Computed properties of WHf3Se8 (Pmm2)

This crystal was modelled from WMo3Se8 (Pmm2; itself made from MoSe2 by substitution) by replacing Mo by Hf.

How was it computed?
The geometry is from PBE+D3(BJ) (GPAW, 500 eV cutoff) under symmetry constraints. Single-point runs followed with SCAN (VASP).

Computing times, on virtual CPUs of a shared server
Method | k-points | One run
PBE+D3(BJ) (GPAW) | 11×3×6 | 2.7 min on 6 CPUs
SCAN (VASP) | 11×3×6 | not given
One run is the wall time to compute the 12-atom cell from scratch, at fixed geometry with those k-points, plus any analysis of its bands, orbitals and charges, which differs between methods.

The density of states is a broadened average over interpolated bands, and can be 20% or more from the value at the Fermi level itself.

What does the calculation predict?
Property | PBE+D3(BJ) | SCAN
Formation energy (eV/atom) | −0.945 | n/a
Volume per atom (Å³) | 22.89 | n/a
Density of states within 0.4 eV of E_F (states/eV per atom) | 0.42 | 0.34

It has no band gap in PBE+D3(BJ), and the states at the Fermi level are mainly W d, Hf d and Se p.

Where are the atoms?
{"space_group": "Pmm2 (No. 25)", "abc_angstrom": [3.526, 12.605, 6.18], "angles": [90, 90, 90], "sites": [["Se", "2g", 0, 0.1353, 0.1668], ["Se", "2h", 0.5, 0.3671, 0.3447], ["Se", "2h", 0.5, 0.135, 0.6674], ["Se", "2g", 0, 0.3715, 0.8177], ["Hf", "1c", 0.5, 0, 0.3352], ["Hf", "1b", 0, 0.5, 0.1714], ["Hf", "1a", 0, 0, 0.8353], ["W", "1d", 0.5, 0.5, 0.6648]]}